Relaxed structures: WP

The amount of S in WP was varied, by putting it in place of one P atom in cells of 36, 16 and 8 atoms. In each cell the atoms and the lattice relaxed.

S substituting for P in WP (P-6m2), 5.56% S, relaxed in PBEsol (GPAW):
{"group": "R3m", "cell": {"a": 9.644, "c": 19.156}, "sites": [["P", "3a", 0, 0, 0.1388], ["P", "3a", 0, 0, 0.3056], ["P", "3a", 0, 0, 0.4724], ["P", "3a", 0, 0, 0.6389], ["P", "3a", 0, 0, 0.8055], ["P", "18c", 0, 0.3332, 0.1389], ["P", "18c", 0.0008, 0.3335, 0.3056], ["S", "3a", 0, 0, 0.9722], ["W", "9b", 0.1109, 0.2219, 0.2221], ["W", "9b", 0.1109, 0.5555, 0.2222], ["W", "9b", 0.111, 0.5555, 0.389], ["W", "9b", 0.111, 0.2221, 0.3889], ["W", "9b", 0.1111, 0.2221, 0.0554], ["W", "9b", 0.1111, 0.2222, 0.8891]]}

S substituting for P in WP (P-6m2), 12.5% S, relaxed in PBEsol (GPAW):
{"group": "P-6m2", "cell": {"a": 6.429, "c": 6.384}, "sites": [["P", "1a", 0, 0, 0], ["P", "3j", 0.5004, 0.0009, 0], ["P", "3k", 0.0009, 0.5005, 0.5], ["S", "1b", 0, 0, 0.5], ["W", "2h", "1/3", "2/3", 0.2498], ["W", "6n", 0.3337, 0.1668, 0.2504]]}

S substituting for P in WP (P-6m2), 25% S, relaxed in PBEsol (GPAW):
8
Lattice="-1.6075 2.7843 -3.1917 1.6075 -2.7843 -3.1917 -4.8169 -2.7811 -3.1917" pbc="T T T"
W -1.602 -2.781 -6.379
W -0.003 -0.002 -6.383
S -3.217 -3.714 -4.787
P -4.813 -0.923 -4.787
P -1.611 -0.917 -4.787
W -1.602 -2.781 -3.196
W -0.003 -0.002 -3.192
P -1.599 -0.936 -1.596
